Fe2Rh2Pt5 (Fmmm)

The starting structure is a calculated one from the Alexandria database (agm005565204).

Method
We optimised the atoms and lattice with plane-wave r2SCAN in VASP, keeping the symmetry. We then ran r2SCAN-L (VASP) on the result. For comparison we relaxed it with PBEsol (VASP) and the machine-learned potential PET-OMat-S.

Computing times, on virtual CPUs of a shared Intel Xeon server
Method | k-points | One run
r2SCAN (VASP) | 8×8×8 | not given
PBEsol (VASP) | 8×8×8 | not given
r2SCAN-L (VASP) | 8×8×8 | not given
PET-OMat-S | n/a | under 1 s on 1 CPU
PBEsol+DMFT (w2dynamics) | 10×10×10 | 15 min on 16 CPUs
One run is the wall time to compute the 9-atom cell from scratch, at fixed geometry with those k-points, plus any analysis of its bands, orbitals and charges, which differs between methods. DMFT's k-points and times are for primitive cells, which can have fewer atoms, and one run covers its bands and all the iterations of its loop.

r2SCAN tends to overstate a metal's moments. r2SCAN-L is an orbital-free form of r2SCAN, which takes the density's Laplacian in place of the kinetic energy density. The density of states is a broadened average over interpolated bands, and can be 20% or more from the value at the Fermi level itself. The spins were started parallel, and another order may lie lower.

Properties
Formation energy (eV/atom): r2SCAN gives −0.222, PBEsol gives −0.126, PET-OMat-S gives −0.157
Spin moment per atom (μB): r2SCAN gives 1.08, PBEsol gives 0.89, r2SCAN-L gives 1.01
Volume per atom (Å³): r2SCAN gives 14.46, PBEsol gives 14.02, PET-OMat-S gives 14.61
Bulk modulus (GPa): PET-OMat-S gives 82
Density of states at E_F (states/eV per atom): r2SCAN gives 0.70, PBEsol gives 1.11, r2SCAN-L gives 0.87

It has no band gap in r2SCAN, and the states at the Fermi level are mainly Pt d and Rh d. Dynamical mean-field theory (PBEsol+DMFT in w2dynamics; U = 6.6 eV and J = 0.82 eV on Fe d; U = 4.5 eV and J = 0.67 eV on Rh d) describes the paramagnet at 600 K. Such results depend on U and J. The paramagnet is a bad metal, in which d electrons of Fe scatter too strongly to form quasiparticles, so it has no mass enhancement. It has unscreened d moments of up to 2.8 μB.

Stability
At 0 K, PET-OMat-S finds no imaginary vibration in a supercell of 72 atoms.

Structure
The crystal is orthorhombic, Fmmm (No. 69), with a = 3.906 Å, b = 11.370 Å, c = 11.721 Å. Its sites are Fe 8i (0, 0, 0.3409); Rh 8h (0, 0.3337, 0); Pt 4a (0, 0, 0), 16m (0, 0.1590, 0.1686).